Relaxed structures: Ti3Mo5

In Ti3Mo5, every Ti atom was replaced by Nb or Ta. Each began in the structure of Ti3Mo5, and the atoms and the lattice relaxed within its symmetry.

Ti3Mo5 (P4/mmm), relaxed in LDA+SOC (our DFT code):
{"group": "P4/mmm", "cell": {"a": 3.092, "c": 12.485}, "sites": [["Mo", "1b", 0, 0, 0.5], ["Mo", "2g", 0, 0, 0.2462], ["Mo", "2h", 0.5, 0.5, 0.1286], ["Ti", "1a", 0, 0, 0], ["Ti", "2h", 0.5, 0.5, 0.3767]]}

Ti3Mo5 (P4/mmm), relaxed in SG4 (VASP):
{"group": "P4/mmm", "cell": {"a": 3.12, "c": 12.597}, "sites": [["Mo", "1b", 0, 0, 0.5], ["Mo", "2g", 0, 0, 0.2456], ["Mo", "2h", 0.5, 0.5, 0.1291], ["Ti", "1a", 0, 0, 0], ["Ti", "2h", 0.5, 0.5, 0.3767]]}

Ti3Mo5 (P4/mmm), relaxed in HSE12s (our DFT code):
{"group": "P4/mmm", "cell": {"a": 3.123, "c": 12.699}, "sites": [["Mo", "1b", 0, 0, 0.5], ["Mo", "2g", 0, 0, 0.2436], ["Mo", "2h", 0.5, 0.5, 0.1312], ["Ti", "1a", 0, 0, 0], ["Ti", "2h", 0.5, 0.5, 0.3775]]}

Nb3Mo5 (P4/mmm), relaxed in PBEsol (VASP):
{"group": "P4/mmm", "cell": {"a": 3.174, "c": 12.755}, "sites": [["Mo", "1b", 0, 0, 0.5], ["Mo", "2g", 0, 0, 0.2462], ["Mo", "2h", 0.5, 0.5, 0.1275], ["Nb", "1a", 0, 0, 0], ["Nb", "2h", 0.5, 0.5, 0.3753]]}

Nb3Mo5 (P4/mmm), relaxed in LDA+SOC (our DFT code):
{"group": "P4/mmm", "cell": {"a": 3.155, "c": 12.681}, "sites": [["Mo", "1b", 0, 0, 0.5], ["Mo", "2g", 0, 0, 0.2462], ["Mo", "2h", 0.5, 0.5, 0.1275], ["Nb", "1a", 0, 0, 0], ["Nb", "2h", 0.5, 0.5, 0.3753]]}

Nb3Mo5 (P4/mmm), relaxed in SG4 (VASP):
{"group": "P4/mmm", "cell": {"a": 3.175, "c": 12.758}, "sites": [["Mo", "1b", 0, 0, 0.5], ["Mo", "2g", 0, 0, 0.2462], ["Mo", "2h", 0.5, 0.5, 0.1275], ["Nb", "1a", 0, 0, 0], ["Nb", "2h", 0.5, 0.5, 0.3753]]}

Nb3Mo5 (P4/mmm), relaxed in r2SCAN+SOC (our DFT code):
{"group": "P4/mmm", "cell": {"a": 3.198, "c": 12.855}, "sites": [["Mo", "1b", 0, 0, 0.5], ["Mo", "2g", 0, 0, 0.2458], ["Mo", "2h", 0.5, 0.5, 0.1278], ["Nb", "1a", 0, 0, 0], ["Nb", "2h", 0.5, 0.5, 0.3755]]}

Nb3Mo5 (P4/mmm), relaxed in HSE06 (our DFT code):
{"group": "P4/mmm", "cell": {"a": 3.18, "c": 12.806}, "sites": [["Mo", "1b", 0, 0, 0.5], ["Mo", "2g", 0, 0, 0.2453], ["Mo", "2h", 0.5, 0.5, 0.1283], ["Nb", "1a", 0, 0, 0], ["Nb", "2h", 0.5, 0.5, 0.3759]]}

Nb3Mo5 (P4/mmm), relaxed in HSE12s (our DFT code):
{"group": "P4/mmm", "cell": {"a": 3.176, "c": 12.792}, "sites": [["Mo", "1b", 0, 0, 0.5], ["Mo", "2g", 0, 0, 0.245], ["Mo", "2h", 0.5, 0.5, 0.1286], ["Nb", "1a", 0, 0, 0], ["Nb", "2h", 0.5, 0.5, 0.376]]}

Ta3Mo5 (P4/mmm), relaxed in PBEsol (VASP):
{"group": "P4/mmm", "cell": {"a": 3.174, "c": 12.776}, "sites": [["Mo", "1b", 0, 0, 0.5], ["Mo", "2g", 0, 0, 0.2458], ["Mo", "2h", 0.5, 0.5, 0.1277], ["Ta", "1a", 0, 0, 0], ["Ta", "2h", 0.5, 0.5, 0.3755]]}

Ta3Mo5 (P4/mmm), relaxed in LDA+SOC (our DFT code):
{"group": "P4/mmm", "cell": {"a": 3.153, "c": 12.672}, "sites": [["Mo", "1b", 0, 0, 0.5], ["Mo", "2g", 0, 0, 0.2461], ["Mo", "2h", 0.5, 0.5, 0.1275], ["Ta", "1a", 0, 0, 0], ["Ta", "2h", 0.5, 0.5, 0.3755]]}

Ta3Mo5 (P4/mmm), relaxed in SG4 (VASP):
{"group": "P4/mmm", "cell": {"a": 3.176, "c": 12.788}, "sites": [["Mo", "1b", 0, 0, 0.5], ["Mo", "2g", 0, 0, 0.2457], ["Mo", "2h", 0.5, 0.5, 0.1278], ["Ta", "1a", 0, 0, 0], ["Ta", "2h", 0.5, 0.5, 0.3755]]}

Ta3Mo5 (P4/mmm), relaxed in r2SCAN+SOC (our DFT code):
{"group": "P4/mmm", "cell": {"a": 3.193, "c": 12.86}, "sites": [["Mo", "1b", 0, 0, 0.5], ["Mo", "2g", 0, 0, 0.2454], ["Mo", "2h", 0.5, 0.5, 0.1281], ["Ta", "1a", 0, 0, 0], ["Ta", "2h", 0.5, 0.5, 0.3758]]}

Ta3Mo5 (P4/mmm), relaxed in HSE06 (our DFT code):
{"group": "P4/mmm", "cell": {"a": 3.181, "c": 12.85}, "sites": [["Mo", "1b", 0, 0, 0.5], ["Mo", "2g", 0, 0, 0.2445], ["Mo", "2h", 0.5, 0.5, 0.1289], ["Ta", "1a", 0, 0, 0], ["Ta", "2h", 0.5, 0.5, 0.3762]]}

Ta3Mo5 (P4/mmm), relaxed in HSE12s (our DFT code):
{"group": "P4/mmm", "cell": {"a": 3.177, "c": 12.842}, "sites": [["Mo", "1b", 0, 0, 0.5], ["Mo", "2g", 0, 0, 0.2443], ["Mo", "2h", 0.5, 0.5, 0.1291], ["Ta", "1a", 0, 0, 0], ["Ta", "2h", 0.5, 0.5, 0.3763]]}
